Computed properties of SrAlSn (P-6m2)

This crystal was built from SrAlGe (P-6m2) by replacing Ge by Sn.

PBEsol: plane-wave DFT (VASP), gave the structure
PET-OMat-S: machine-learned potential, relaxed for itself
r2SCAN: meta-GGA DFT (VASP), relaxed for itself

Computing times, on virtual CPUs of a shared Intel Xeon server
Method | k-points | One run
PBEsol (VASP) | 10×10×8 | 36 s on 1 CPU
r2SCAN (VASP) | 10×10×8 | 1.9 min on 1 CPU
PET-OMat-S | n/a | under 1 s on 1 CPU
One run is the wall time to compute the 3-atom cell from scratch, at fixed geometry with those k-points, plus any analysis of its bands, orbitals and charges, which differs between methods.

A machine-learned potential finds that this structure, once disturbed, distorts and gains at least 26 meV per atom. The Fermi velocity is from interpolated bands, which at times puts it 10 to 20% too low. The density of states is a broadened average over interpolated bands, and can be 20% or more from the value at the Fermi level itself.

The crystal is hexagonal (P-6m2). Its primitive cell in POSCAR format:
SrAlSn
1.0
4.5705 0 0
-2.2853 3.9582 0
0 0 4.6809
Al Sn Sr
1 1 1
Direct
0.6667 0.3333 0.5
0.3333 0.6667 0.5
0 0 0

At 0 K, PBEsol finds it unstable, with imaginary vibration at the zone centre (down to 27i cm⁻¹).

Formation energy (eV/atom): PBEsol gives −0.442, PET-OMat-S gives −0.404
Volume per atom (Å³): PBEsol gives 28.23, PET-OMat-S gives 29.86, r2SCAN gives 29.27
Bulk modulus (GPa): PBEsol gives 43, PET-OMat-S gives 42
Density of states at E_F (states/eV per atom): PBEsol gives 0.38, r2SCAN gives 0.36
Shear modulus (GPa): PBEsol gives 30, PET-OMat-S gives 27
Debye temperature from elasticity (K): PBEsol gives 277, PET-OMat-S gives 266
Highest phonon at Γ (cm⁻¹): PBEsol gives 321, PET-OMat-S gives 323, r2SCAN gives 325
Mean Fermi velocity (10⁵ m/s): PBEsol gives 6.5, r2SCAN gives 6.7

It has no band gap in PBEsol.